Computed properties of InGa3B3As7 (R3m)

This crystal was derived from InGa3Al3P7 (R3m; itself made from AlP by substitution) by replacing P by As, then replacing Al by B.

Method
We optimised the atoms and lattice with plane-wave PBEsol, keeping the symmetry. For comparison we relaxed it with the machine-learned potential PET-MAD-S 1.6 and r2SCAN.

Computing times, on virtual CPUs of a shared AMD EPYC server
Method | k-points | One run
PBEsol | 9×9×9 | 4.7 min on 1 CPU
r2SCAN | 9×9×9 | 2.1 min on 2 CPUs
PET-MAD-S 1.6 | n/a | under 1 s on 1 CPU
One run is the wall time to compute the 14-atom cell from scratch, at fixed geometry with those k-points, plus any analysis of its bands, orbitals and charges, which differs between methods.

Properties
Property | Method and value
Formation energy (eV/atom) | PBEsol gives 0.069, PET-MAD-S 1.6 gives −0.052, r2SCAN gives −0.041
Volume per atom (Å³) | PBEsol gives 19.29, PET-MAD-S 1.6 gives 19.39, r2SCAN gives 19.52
Bulk modulus (GPa) | PET-MAD-S 1.6 gives 81

It has no band gap in PBEsol.

Stability
At 0 K, PET-MAD-S 1.6 finds no imaginary vibration in a supercell of 56 atoms. In PBEsol it is unstable against its elements.

Structure
data_InGa3B3As7
_symmetry_space_group_name_H-M 'R3m'
_symmetry_Int_Tables_number 160
_cell_length_a 3.763
_cell_length_b 3.763
_cell_length_c 66.053
_cell_angle_alpha 90
_cell_angle_beta 90
_cell_angle_gamma 120
loop_
_atom_site_label
_atom_site_fract_x
_atom_site_fract_y
_atom_site_fract_z
B1 0 0 0.2794
B2 0 0 0.572
B3 0 0 0.1469
As1 0 0 0.3105
As2 0 0 0.6032
As3 0 0 0.8959
As4 0 0 0.1781
As5 0 0 0.4708
As6 0 0 0.7528
As7 0 0 0.0352
Ga1 0 0 0.859
Ga2 0 0 0.4339
Ga3 0 0 0.7162
In1 0 0 0.9961

In has 4 As at 2.51 to 2.58 Å; Ga has 4 As at 2.37 to 2.44 Å; B has 4 As at 2.05 to 2.26 Å.